Relaxed structures: NaNCO

In NaNCO, every Na atom was replaced by K, Rb or Cs. Each began in the structure of NaNCO, and the atoms and the lattice relaxed within its symmetry.

NaNCO (R3m), relaxed in HSE06 (VASP):
{"group": "R3m", "cell": {"a": 3.646, "c": 15.099}, "sites": [["C", "3a", 0, 0, 0.4955], ["N", "3a", 0, 0, 0.4173], ["Na", "3a", 0, 0, 0], ["O", "3a", 0, 0, 0.5763]]}

NaNCO (R3m), relaxed in vdW-DF2 (VASP):
{"group": "R3m", "cell": {"a": 3.593, "c": 15.27}, "sites": [["C", "3a", 0, 0, 0.4958], ["N", "3a", 0, 0, 0.4179], ["Na", "3a", 0, 0, 0.9983], ["O", "3a", 0, 0, 0.577]]}

NaNCO (R3m), relaxed in LAK (VASP):
{"group": "R3m", "cell": {"a": 3.492, "c": 15.05}, "sites": [["C", "3a", 0, 0, 0.4961], ["N", "3a", 0, 0, 0.4173], ["Na", "3a", 0, 0, 0.9979], ["O", "3a", 0, 0, 0.5777]]}

NaNCO (R3m), relaxed in PBE0 (VASP):
{"group": "R3m", "cell": {"a": 3.645, "c": 15.105}, "sites": [["C", "3a", 0, 0, 0.4955], ["N", "3a", 0, 0, 0.4173], ["Na", "3a", 0, 0, 0], ["O", "3a", 0, 0, 0.5762]]}

KNCO (R3m), relaxed in HSE06 (VASP):
{"group": "R3m", "cell": {"a": 4.201, "c": 16.023}, "sites": [["C", "3a", 0, 0, 0.5041], ["K", "3a", 0, 0, 0.0011], ["N", "3a", 0, 0, 0.5779], ["O", "3a", 0, 0, 0.4279]]}

KNCO (R3m), relaxed in vdW-DF2 (VASP):
{"group": "R3m", "cell": {"a": 4.117, "c": 16.313}, "sites": [["C", "3a", 0, 0, 0.4963], ["K", "3a", 0, 0, 0.9972], ["N", "3a", 0, 0, 0.4232], ["O", "3a", 0, 0, 0.5723]]}

KNCO (R3m), relaxed in LDA (GPAW):
{"group": "R3m", "cell": {"a": 3.956, "c": 15.775}, "sites": [["C", "3a", 0, 0, 0.4964], ["K", "3a", 0, 0, 0.9978], ["N", "3a", 0, 0, 0.4212], ["O", "3a", 0, 0, 0.5736]]}

KNCO (R3m), relaxed in LAK (VASP):
{"group": "R3m", "cell": {"a": 4.044, "c": 16.027}, "sites": [["C", "3a", 0, 0, 0.4966], ["K", "3a", 0, 0, 0.997], ["N", "3a", 0, 0, 0.4223], ["O", "3a", 0, 0, 0.5732]]}

KNCO (R3m), relaxed in PBE0 (VASP):
{"group": "R3m", "cell": {"a": 4.195, "c": 16.026}, "sites": [["C", "3a", 0, 0, 0.4959], ["K", "3a", 0, 0, 0.9989], ["N", "3a", 0, 0, 0.4221], ["O", "3a", 0, 0, 0.5721]]}

RbNCO (R3m), relaxed in HSE06 (VASP):
{"group": "R3m", "cell": {"a": 4.454, "c": 16.372}, "sites": [["C", "3a", 0, 0, 0.504], ["N", "3a", 0, 0, 0.5763], ["O", "3a", 0, 0, 0.4294], ["Rb", "3a", 0, 0, 0.0012]]}

RbNCO (R3m), relaxed in PBEsol (VASP):
{"group": "R3m", "cell": {"a": 4.394, "c": 16.242}, "sites": [["C", "3a", 0, 0, 0.504], ["N", "3a", 0, 0, 0.5777], ["O", "3a", 0, 0, 0.4284], ["Rb", "3a", 0, 0, 0.0009]]}

RbNCO (R3m), relaxed in vdW-DF2 (VASP):
{"group": "R3m", "cell": {"a": 4.388, "c": 16.7}, "sites": [["C", "3a", 0, 0, 0.5036], ["N", "3a", 0, 0, 0.575], ["O", "3a", 0, 0, 0.4293], ["Rb", "3a", 0, 0, 0.0031]]}

RbNCO (R3m), relaxed in LDA (GPAW):
{"group": "R3m", "cell": {"a": 4.218, "c": 16.103}, "sites": [["C", "3a", 0, 0, 0.5035], ["N", "3a", 0, 0, 0.5773], ["O", "3a", 0, 0, 0.4279], ["Rb", "3a", 0, 0, 0.0023]]}

RbNCO (R3m), relaxed in LAK (VASP):
{"group": "R3m", "cell": {"a": 4.327, "c": 16.344}, "sites": [["C", "3a", 0, 0, 0.5033], ["N", "3a", 0, 0, 0.5762], ["O", "3a", 0, 0, 0.4282], ["Rb", "3a", 0, 0, 0.0034]]}

RbNCO (R3m), relaxed in PBE0 (VASP):
{"group": "R3m", "cell": {"a": 4.459, "c": 16.383}, "sites": [["C", "3a", 0, 0, 0.496], ["N", "3a", 0, 0, 0.4237], ["O", "3a", 0, 0, 0.5705], ["Rb", "3a", 0, 0, 0.9989]]}

CsNCO (R3m), relaxed in PBEsol (VASP):
{"group": "R3m", "cell": {"a": 4.694, "c": 16.614}, "sites": [["C", "3a", 0, 0, 0.4959], ["Cs", "3a", 0, 0, 0.9993], ["N", "3a", 0, 0, 0.4239], ["O", "3a", 0, 0, 0.5699]]}

CsNCO (R3m), relaxed in r2SCAN (VASP):
{"group": "R3m", "cell": {"a": 4.748, "c": 16.695}, "sites": [["C", "3a", 0, 0, 0.4964], ["Cs", "3a", 0, 0, 0.9979], ["N", "3a", 0, 0, 0.425], ["O", "3a", 0, 0, 0.5697]]}

CsNCO (R3m), relaxed in vdW-DF2 (VASP):
{"group": "R3m", "cell": {"a": 4.726, "c": 17.102}, "sites": [["C", "3a", 0, 0, 0.4966], ["Cs", "3a", 0, 0, 0.9965], ["N", "3a", 0, 0, 0.4268], ["O", "3a", 0, 0, 0.5691]]}

CsNCO (R3m), relaxed in LDA (GPAW):
{"group": "R3m", "cell": {"a": 4.521, "c": 16.463}, "sites": [["C", "3a", 0, 0, 0.4965], ["Cs", "3a", 0, 0, 0.9978], ["N", "3a", 0, 0, 0.4243], ["O", "3a", 0, 0, 0.5704]]}

CsNCO (R3m), relaxed in LAK (VASP):
{"group": "R3m", "cell": {"a": 4.671, "c": 16.703}, "sites": [["C", "3a", 0, 0, 0.4969], ["Cs", "3a", 0, 0, 0.9963], ["N", "3a", 0, 0, 0.4255], ["O", "3a", 0, 0, 0.5704]]}

CsNCO (R3m), relaxed in PBE0 (VASP):
{"group": "R3m", "cell": {"a": 4.773, "c": 16.779}, "sites": [["C", "3a", 0, 0, 0.496], ["Cs", "3a", 0, 0, 0.999], ["N", "3a", 0, 0, 0.4254], ["O", "3a", 0, 0, 0.5687]]}
